Relaxed structures: Mg3Hg2ZnTe6

One point defect at a time was put into Mg3Hg2ZnTe6: Zn-on-Mg antisite (site 1 of 3); Mg vacancy (site 3 of 3); Mg-on-Hg antisite (site 1 of 2). The perfect cell has 36 atoms. Its lattice was held, and the atoms relaxed.

A neutral Zn-on-Mg antisite (site 1 of 3) in Mg3Hg2ZnTe6 (P3m1), 36-atom cell, relaxed in r2SCAN (VASP):
{"group": "P31m", "cell": {"a": 7.895, "c": 22.319}, "sites": [["Hg", "3c", 0, 0.3295, 0.3287], ["Hg", "3c", 0, 0.6664, 0.5018], ["Mg", "1a", 0, 0, 0.671], ["Mg", "2b", "1/3", "2/3", 0.1591], ["Mg", "2b", "1/3", "2/3", 0.6708], ["Mg", "3c", 0, 0.3338, 0.8392], ["Te", "1a", 0, 0, 0.2786], ["Te", "1a", 0, 0, 0.7971], ["Te", "2b", "1/3", "2/3", 0.2841], ["Te", "2b", "1/3", "2/3", 0.7967], ["Te", "3c", 0, 0.3325, 0.4556], ["Te", "3c", 0, 0.3354, 0.9652], ["Te", "3c", 0, 0.6666, 0.6296], ["Te", "3c", 0, 0.6784, 0.1203], ["Zn", "1a", 0, 0, 0.1585], ["Zn", "3c", 0, 0.6705, 0.0008]]}

A neutral Zn-on-Mg antisite (site 1 of 3) in Mg3Hg2ZnTe6 (P3m1), 36-atom cell, relaxed in PBEsol (VASP):
{"group": "P31m", "cell": {"a": 7.851, "c": 22.19}, "sites": [["Hg", "3c", 0, 0.3293, 0.3286], ["Hg", "3c", 0, 0.6662, 0.5008], ["Mg", "1a", 0, 0, 0.6705], ["Mg", "2b", "1/3", "2/3", 0.1595], ["Mg", "2b", "1/3", "2/3", 0.6703], ["Mg", "3c", 0, 0.3339, 0.8398], ["Te", "1a", 0, 0, 0.279], ["Te", "1a", 0, 0, 0.797], ["Te", "2b", "1/3", "2/3", 0.285], ["Te", "2b", "1/3", "2/3", 0.7965], ["Te", "3c", 0, 0.3324, 0.4552], ["Te", "3c", 0, 0.3355, 0.9663], ["Te", "3c", 0, 0.6666, 0.6282], ["Te", "3c", 0, 0.6798, 0.1206], ["Zn", "1a", 0, 0, 0.1591], ["Zn", "3c", 0, 0.6702, 0.0013]]}

A neutral Mg vacancy (site 3 of 3) in Mg3Hg2ZnTe6 (P3m1), 36-atom cell, spin-polarized, relaxed in r2SCAN (VASP):
{"group": "P31m", "cell": {"a": 7.895, "c": 22.319}, "sites": [["Hg", "1a", 0, 0, 0.3311], ["Hg", "2b", "1/3", "2/3", 0.3306], ["Hg", "3c", 0, 0.334, 0.5063], ["Mg", "2b", "1/3", "2/3", 0.8351], ["Mg", "3c", 0, 0.6661, 0.1561], ["Mg", "3c", 0, 0.6689, 0.6762], ["Te", "1a", 0, 0, 0.4574], ["Te", "1a", 0, 0, 0.96], ["Te", "2b", "1/3", "2/3", 0.4569], ["Te", "2b", "1/3", "2/3", 0.9623], ["Te", "3c", 0, 0.3321, 0.1161], ["Te", "3c", 0, 0.3349, 0.6319], ["Te", "3c", 0, 0.6667, 0.2833], ["Te", "3c", 0, 0.6828, 0.7998], ["Zn", "3c", 0, 0.3304, 0.9947]]}

A neutral Mg vacancy (site 3 of 3) in Mg3Hg2ZnTe6 (P3m1), 36-atom cell, spin-polarized, relaxed in PBEsol (VASP) (doubtful):
{"group": "P31m", "cell": {"a": 7.851, "c": 22.19}, "sites": [["Hg", "1a", 0, 0, 0.3317], ["Hg", "2b", "1/3", "2/3", 0.331], ["Hg", "3c", 0, 0.3342, 0.5065], ["Mg", "2b", "1/3", "2/3", 0.8331], ["Mg", "3c", 0, 0.6658, 0.1558], ["Mg", "3c", 0, 0.6691, 0.6784], ["Te", "1a", 0, 0, 0.4583], ["Te", "1a", 0, 0, 0.9555], ["Te", "2b", "1/3", "2/3", 0.4575], ["Te", "2b", "1/3", "2/3", 0.9617], ["Te", "3c", 0, 0.3318, 0.1144], ["Te", "3c", 0, 0.3352, 0.6322], ["Te", "3c", 0, 0.6669, 0.2842], ["Te", "3c", 0, 0.6965, 0.8024], ["Zn", "3c", 0, 0.3273, 0.9925]]}

A neutral Mg-on-Hg antisite (site 1 of 2) in Mg3Hg2ZnTe6 (P3m1), 36-atom cell, relaxed in r2SCAN (VASP):
{"group": "P31m", "cell": {"a": 7.895, "c": 22.319}, "sites": [["Hg", "2b", "1/3", "2/3", 0.3296], ["Hg", "3c", 0, 0.3333, 0.5025], ["Mg", "1a", 0, 0, 0.3314], ["Mg", "1a", 0, 0, 0.8384], ["Mg", "2b", "1/3", "2/3", 0.8382], ["Mg", "3c", 0, 0.6667, 0.6707], ["Mg", "3c", 0, 0.6667, 0.1596], ["Te", "1a", 0, 0, 0.4562], ["Te", "1a", 0, 0, 0.9639], ["Te", "2b", "1/3", "2/3", 0.4566], ["Te", "2b", "1/3", "2/3", 0.9637], ["Te", "3c", 0, 0.3334, 0.6299], ["Te", "3c", 0, 0.3336, 0.1183], ["Te", "3c", 0, 0.6668, 0.7963], ["Te", "3c", 0, 0.6734, 0.285], ["Zn", "3c", 0, 0.3336, 0.999]]}

A neutral Mg-on-Hg antisite (site 1 of 2) in Mg3Hg2ZnTe6 (P3m1), 36-atom cell, relaxed in PBEsol (VASP):
{"group": "P31m", "cell": {"a": 7.851, "c": 22.19}, "sites": [["Hg", "2b", "1/3", "2/3", 0.3297], ["Hg", "3c", 0, 0.334, 0.5017], ["Mg", "1a", 0, 0, 0.332], ["Mg", "1a", 0, 0, 0.8387], ["Mg", "2b", "1/3", "2/3", 0.8386], ["Mg", "3c", 0, 0.6665, 0.16], ["Mg", "3c", 0, 0.6668, 0.6702], ["Te", "1a", 0, 0, 0.457], ["Te", "1a", 0, 0, 0.9647], ["Te", "2b", "1/3", "2/3", 0.4563], ["Te", "2b", "1/3", "2/3", 0.9646], ["Te", "3c", 0, 0.3334, 0.1182], ["Te", "3c", 0, 0.3336, 0.6287], ["Te", "3c", 0, 0.6668, 0.7961], ["Te", "3c", 0, 0.6718, 0.2857], ["Zn", "3c", 0, 0.3335, 0.9992]]}
